Relaxed structures: LaNdO3

Biaxial strain was applied to LaNdO3 in the (0001) plane. Positive strain is tensile. The atoms and the rest of the lattice relaxed, so that the only stress is the imposed one.

LaNdO3 (P3m1), spin-polarized, relaxed in LDA (VASP):
{"group": "P3m1", "cell": {"a": 3.805, "c": 5.924}, "sites": [["La", "1a", 0, 0, 0.7653], ["Nd", "1c", "2/3", "1/3", 0.2527], ["O", "1a", 0, 0, 0.3455], ["O", "1b", "1/3", "2/3", 0.9983], ["O", "1c", "2/3", "1/3", 0.6383]]}

LaNdO3 (P3m1), -1.6% biaxial strain in the (0001) plane, spin-polarized, relaxed in LDA (VASP):
{"group": "P3m1", "cell": {"a": 3.744, "c": 6.042}, "sites": [["La", "1a", 0, 0, 0.7644], ["Nd", "1c", "2/3", "1/3", 0.2528], ["O", "1a", 0, 0, 0.3485], ["O", "1b", "1/3", "2/3", 0.9993], ["O", "1c", "2/3", "1/3", 0.6349]]}

LaNdO3 (P3m1), -0.8% biaxial strain in the (0001) plane, spin-polarized, relaxed in LDA (VASP):
{"group": "P3m1", "cell": {"a": 3.774, "c": 5.984}, "sites": [["La", "1a", 0, 0, 0.7648], ["Nd", "1c", "2/3", "1/3", 0.2528], ["O", "1a", 0, 0, 0.3471], ["O", "1b", "1/3", "2/3", 0.9988], ["O", "1c", "2/3", "1/3", 0.6366]]}

LaNdO3 (P3m1), +0.8% biaxial strain in the (0001) plane, spin-polarized, relaxed in LDA (VASP):
{"group": "P3m1", "cell": {"a": 3.835, "c": 5.863}, "sites": [["La", "1a", 0, 0, 0.7658], ["Nd", "1c", "2/3", "1/3", 0.2524], ["O", "1a", 0, 0, 0.344], ["O", "1b", "1/3", "2/3", 0.9978], ["O", "1c", "2/3", "1/3", 0.64]]}

LaNdO3 (P3m1), +1.6% biaxial strain in the (0001) plane, spin-polarized, relaxed in LDA (VASP):
{"group": "P3m1", "cell": {"a": 3.866, "c": 5.801}, "sites": [["La", "1a", 0, 0, 0.7665], ["Nd", "1c", "2/3", "1/3", 0.252], ["O", "1a", 0, 0, 0.3423], ["O", "1b", "1/3", "2/3", 0.9973], ["O", "1c", "2/3", "1/3", 0.6418]]}

LaNdO3 (P3m1), +1.6% biaxial strain in the (0001) plane, other dimensions held, spin-polarized, relaxed in LDA (VASP):
{"group": "P3m1", "cell": {"a": 3.866, "c": 5.924}, "sites": [["La", "1a", 0, 0, 0.7647], ["Nd", "1c", "2/3", "1/3", 0.2547], ["O", "1a", 0, 0, 0.3446], ["O", "1b", "1/3", "2/3", 0.9963], ["O", "1c", "2/3", "1/3", 0.6397]]}
